Relaxed structures: BaLiBiTe3

In BaLiBiTe3, a fraction x of the Ba atoms was replaced by Sr. Every composition used one cell of 12 atoms with 2 of these sites, and the atoms and the lattice relaxed.

BaLiBiTe3 (P21/m), relaxed in HSE06 (VASP):
{"group": "P2_1/m", "cell": {"a": 9.45, "b": 4.566, "c": 9.972, "beta": 104.73}, "sites": [["Ba", "2e", 0.1948, 0.75, 0.7498], ["Bi", "2e", 0.3262, 0.25, 0.3457], ["Li", "2e", 0.0859, 0.75, 0.0916], ["Te", "2e", 0.1082, 0.75, 0.3782], ["Te", "2e", 0.215, 0.25, 0.0195], ["Te", "2e", 0.447, 0.25, 0.6661]]}

BaLiBiTe3 (P21/m), relaxed in SOGGA (VASP):
{"group": "P2_1/m", "cell": {"a": 9.138, "b": 4.523, "c": 9.853, "beta": 104.56}, "sites": [["Ba", "2e", 0.1982, 0.75, 0.7562], ["Bi", "2e", 0.3217, 0.25, 0.3497], ["Li", "2e", 0.0867, 0.75, 0.0969], ["Te", "2e", 0.0987, 0.75, 0.3856], ["Te", "2e", 0.221, 0.25, 0.0224], ["Te", "2e", 0.4484, 0.25, 0.6705]]}

BaSrLi2Bi2Te6 (Pm), relaxed in PBEsol (VASP):
{"group": "Pm", "cell": {"a": 9.175, "b": 4.496, "c": 9.789, "beta": 104.05}, "sites": [["Ba", "1a", 0.8008, 0, 0.2462], ["Bi", "1a", 0.3208, 0, 0.3478], ["Bi", "1b", 0.6737, 0.5, 0.6554], ["Li", "1a", 0.9211, 0, 0.9063], ["Li", "1b", 0.0943, 0.5, 0.0936], ["Sr", "1b", 0.19, 0.5, 0.7501], ["Te", "1a", 0.2278, 0, 0.0119], ["Te", "1a", 0.4364, 0, 0.6713], ["Te", "1a", 0.8995, 0, 0.6175], ["Te", "1b", 0.0976, 0.5, 0.3874], ["Te", "1b", 0.5517, 0.5, 0.3311], ["Te", "1b", 0.7862, 0.5, 0.9813]]}

BaSrLi2Bi2Te6 (Pm), relaxed in r2SCAN (VASP):
{"group": "Pm", "cell": {"a": 9.399, "b": 4.547, "c": 9.916, "beta": 104.24}, "sites": [["Ba", "1a", 0.8037, 0, 0.2501], ["Bi", "1a", 0.3248, 0, 0.3459], ["Bi", "1b", 0.6727, 0.5, 0.6567], ["Li", "1a", 0.9188, 0, 0.9083], ["Li", "1b", 0.09, 0.5, 0.0916], ["Sr", "1b", 0.1916, 0.5, 0.7476], ["Te", "1a", 0.2204, 0, 0.011], ["Te", "1a", 0.4377, 0, 0.6688], ["Te", "1a", 0.8958, 0, 0.6229], ["Te", "1b", 0.1048, 0.5, 0.3826], ["Te", "1b", 0.553, 0.5, 0.3327], ["Te", "1b", 0.7867, 0.5, 0.9816]]}

BaSrLi2Bi2Te6 (Pm), relaxed in SOGGA (VASP):
{"group": "Pm", "cell": {"a": 9.069, "b": 4.482, "c": 9.757, "beta": 104.05}, "sites": [["Ba", "1a", 0.7987, 0, 0.2432], ["Bi", "1a", 0.3187, 0, 0.3496], ["Bi", "1b", 0.6738, 0.5, 0.6539], ["Li", "1a", 0.9231, 0, 0.9052], ["Li", "1b", 0.0967, 0.5, 0.0957], ["Sr", "1b", 0.1892, 0.5, 0.752], ["Te", "1a", 0.2323, 0, 0.0141], ["Te", "1a", 0.436, 0, 0.6725], ["Te", "1a", 0.9002, 0, 0.615], ["Te", "1b", 0.0943, 0.5, 0.389], ["Te", "1b", 0.5503, 0.5, 0.3306], ["Te", "1b", 0.7867, 0.5, 0.9794]]}

SrLiBiTe3 (P21/m), relaxed in PBEsol (VASP):
{"group": "P2_1/m", "cell": {"a": 9.114, "b": 4.449, "c": 9.685, "beta": 103.44}, "sites": [["Bi", "2e", 0.3253, 0.25, 0.3434], ["Li", "2e", 0.0862, 0.75, 0.0918], ["Sr", "2e", 0.1903, 0.75, 0.7491], ["Te", "2e", 0.0981, 0.75, 0.3855], ["Te", "2e", 0.2226, 0.25, 0.0099], ["Te", "2e", 0.4359, 0.25, 0.6703]]}

SrLiBiTe3 (P21/m), relaxed in r2SCAN (VASP):
{"group": "P2_1/m", "cell": {"a": 9.326, "b": 4.499, "c": 9.794, "beta": 103.64}, "sites": [["Bi", "2e", 0.3274, 0.25, 0.3422], ["Li", "2e", 0.0871, 0.75, 0.0905], ["Sr", "2e", 0.1902, 0.75, 0.746], ["Te", "2e", 0.1031, 0.75, 0.3809], ["Te", "2e", 0.218, 0.25, 0.0088], ["Te", "2e", 0.4366, 0.25, 0.6687]]}

SrLiBiTe3 (P21/m), relaxed in SOGGA (VASP):
{"group": "P2_1/m", "cell": {"a": 9.021, "b": 4.432, "c": 9.654, "beta": 103.4}, "sites": [["Bi", "2e", 0.3248, 0.25, 0.3447], ["Li", "2e", 0.0859, 0.75, 0.0931], ["Sr", "2e", 0.1901, 0.75, 0.7511], ["Te", "2e", 0.0966, 0.75, 0.3872], ["Te", "2e", 0.2247, 0.25, 0.0118], ["Te", "2e", 0.4358, 0.25, 0.6711]]}
